Relaxed structures: RuIr3Co3

In RuIr3Co3, one Ru atom in 4 was replaced by Fe, Cu or Pd. All runs used one cell of 28 atoms, in which the atoms and the lattice relaxed.

RuIr3Co3 (P63/m), spin-polarized, relaxed in PBEsol:
{"group": "P6_3/m", "cell": {"a": 6.92, "c": 4.191}, "sites": [["Co", "6h", 0.0997, 0.6191, 0.75], ["Ir", "6h", 0.0455, 0.7957, 0.25], ["Ru", "2c", "1/3", "2/3", 0.25]]}

RuIr3Co3 (P63/m), spin-polarized, relaxed in r2SCAN (doubtful):
{"group": "P6_3/m", "cell": {"a": 6.993, "c": 4.239}, "sites": [["Co", "6h", 0.1012, 0.4817, 0.25], ["Ir", "6h", 0.0501, 0.25, 0.75], ["Ru", "2d", "1/3", "2/3", 0.75]]}

Fe substituting for Ru in RuIr3Co3 (P63/m), 1 in 4, spin-polarized, relaxed in PBEsol:
{"group": "P-6", "cell": {"a": 6.904, "c": 8.371}, "sites": [["Co", "3j", 0.1465, 0.7178, 0], ["Co", "3k", 0.147, 0.7139, 0.5], ["Co", "6l", 0.0471, 0.2323, 0.2494], ["Fe", "1a", 0, 0, 0], ["Ir", "3j", 0.4155, 0.13, 0], ["Ir", "3k", 0.4162, 0.1287, 0.5], ["Ir", "6l", 0.462, 0.3787, 0.2499], ["Ru", "1b", 0, 0, 0.5], ["Ru", "2h", "1/3", "2/3", 0.249]]}

Fe substituting for Ru in RuIr3Co3 (P63/m), 1 in 4, spin-polarized, relaxed in r2SCAN (doubtful):
{"group": "P-6", "cell": {"a": 6.977, "c": 8.495}, "sites": [["Co", "3j", 0.1473, 0.7173, 0], ["Co", "3k", 0.1502, 0.7144, 0.5], ["Co", "6l", 0.0455, 0.2294, 0.2504], ["Fe", "1a", 0, 0, 0], ["Ir", "3j", 0.4159, 0.1322, 0], ["Ir", "3k", 0.4175, 0.1333, 0.5], ["Ir", "6l", 0.4658, 0.3829, 0.2498], ["Ru", "1b", 0, 0, 0.5], ["Ru", "2h", "1/3", "2/3", 0.2474]]}

Cu substituting for Ru in RuIr3Co3 (P63/m), 1 in 4, spin-polarized, relaxed in PBEsol:
{"group": "P-6", "cell": {"a": 6.904, "c": 8.389}, "sites": [["Co", "3j", 0.1492, 0.7177, 0], ["Co", "3k", 0.1484, 0.7148, 0.5], ["Co", "6l", 0.0465, 0.2336, 0.2523], ["Cu", "1a", 0, 0, 0], ["Ir", "3j", 0.4182, 0.1314, 0], ["Ir", "3k", 0.4172, 0.1291, 0.5], ["Ir", "6l", 0.4611, 0.3783, 0.2501], ["Ru", "1b", 0, 0, 0.5], ["Ru", "2h", "1/3", "2/3", 0.2483]]}

Cu substituting for Ru in RuIr3Co3 (P63/m), 1 in 4, spin-polarized, relaxed in r2SCAN (doubtful):
{"group": "P-6", "cell": {"a": 6.974, "c": 8.504}, "sites": [["Co", "3j", 0.147, 0.7205, 0], ["Co", "3k", 0.1512, 0.7155, 0.5], ["Co", "6l", 0.0452, 0.2284, 0.2496], ["Cu", "1a", 0, 0, 0], ["Ir", "3j", 0.4163, 0.1317, 0], ["Ir", "3k", 0.4163, 0.1312, 0.5], ["Ir", "6l", 0.468, 0.3836, 0.2502], ["Ru", "1b", 0, 0, 0.5], ["Ru", "2h", "1/3", "2/3", 0.2485]]}

Pd substituting for Ru in RuIr3Co3 (P63/m), 1 in 4, spin-polarized, relaxed in PBEsol:
{"group": "P-6", "cell": {"a": 6.93, "c": 8.404}, "sites": [["Co", "3j", 0.1504, 0.716, 0], ["Co", "3k", 0.1485, 0.7146, 0.5], ["Co", "6l", 0.0473, 0.2364, 0.2534], ["Ir", "3j", 0.4241, 0.1316, 0], ["Ir", "3k", 0.4176, 0.129, 0.5], ["Ir", "6l", 0.4607, 0.3776, 0.2508], ["Pd", "1a", 0, 0, 0], ["Ru", "1b", 0, 0, 0.5], ["Ru", "2h", "1/3", "2/3", 0.2496]]}

Pd substituting for Ru in RuIr3Co3 (P63/m), 1 in 4, spin-polarized, relaxed in r2SCAN (doubtful):
{"group": "P-6", "cell": {"a": 6.996, "c": 8.52}, "sites": [["Co", "3j", 0.1485, 0.7178, 0], ["Co", "3k", 0.151, 0.715, 0.5], ["Co", "6l", 0.0473, 0.2337, 0.2514], ["Ir", "3j", 0.4244, 0.1328, 0], ["Ir", "3k", 0.4173, 0.1314, 0.5], ["Ir", "6l", 0.466, 0.3812, 0.2512], ["Pd", "1a", 0, 0, 0], ["Ru", "1b", 0, 0, 0.5], ["Ru", "2h", "1/3", "2/3", 0.2486]]}
